Computed properties of Pd4AuZn5 (P4/mmm)

The starting structure is a calculated one from the Alexandria database (agm003644950).

r2SCAN: meta-GGA DFT (our DFT code), gave the structure
PBEsol: plane-wave DFT (our DFT code), relaxed for itself
PET-OMat-S: machine-learned potential, relaxed for itself

Computing times, on virtual CPUs of a shared AMD EPYC server
Method | k-points | One run
r2SCAN (our DFT code) | 11×11×2 | 72 s on 1 CPU
r2SCAN (VASP) | 11×11×2 | not given
PBEsol (our DFT code) | 11×11×2 | 48 s on 1 CPU
MS-B86bl (VASP) | 11×11×2 | not given
r2SCAN+rVV10+SOC (our DFT code) | 11×11×2 | 84 s on 2 CPUs
HSE06 (our DFT code) | 10×10×2 | 56 s on 6 CPUs
HSE12s (our DFT code) | 10×10×2 | 62 s on 6 CPUs
PET-OMat-S | n/a | under 1 s on 1 CPU
One run is the wall time to compute the 10-atom cell from scratch, at fixed geometry with those k-points, plus any analysis of its bands, orbitals and charges, which differs between methods.

The density of states is a broadened average over interpolated bands, and can be 20% or more from the value at the Fermi level itself.

The crystal is tetragonal (P4/mmm). Its primitive cell in JSON:
{"lattice_angstrom": [[2.8981, 0.0, 0.0], [0.0, 2.8981, 0.0], [0.0, 0.0, 17.0092]], "species": ["Zn", "Zn", "Zn", "Zn", "Zn", "Pd", "Pd", "Pd", "Pd", "Au"], "fractional": [[0.5, 0.5, 0.5], [0.5, 0.5, 0.1097], [0.5, 0.5, 0.8903], [0.5, 0.5, 0.3047], [0.5, 0.5, 0.6953], [0.0, 0.0, 0.207], [0.0, 0.0, 0.793], [0.0, 0.0, 0.4023], [0.0, 0.0, 0.5977], [0.0, 0.0, 0.0]]}

Property | Method and value
Formation energy (eV/atom) | r2SCAN gives −0.517, PBEsol gives −0.503, PET-OMat-S gives −0.501
Volume per atom (Å³) | r2SCAN gives 14.29, PBEsol gives 14.04, PET-OMat-S gives 14.83
Bulk modulus (GPa) | PBEsol gives 160, PET-OMat-S gives 131
Density of states at E_F (states/eV per atom) | r2SCAN gives 0.25, PBEsol gives 0.26
Highest phonon at Γ (cm⁻¹) | PBEsol gives 214, PET-OMat-S gives 196

It has no band gap in r2SCAN. It has none in HSE06 or HSE12s either.

At 0 K, PBEsol finds no imaginary vibration at the zone centre.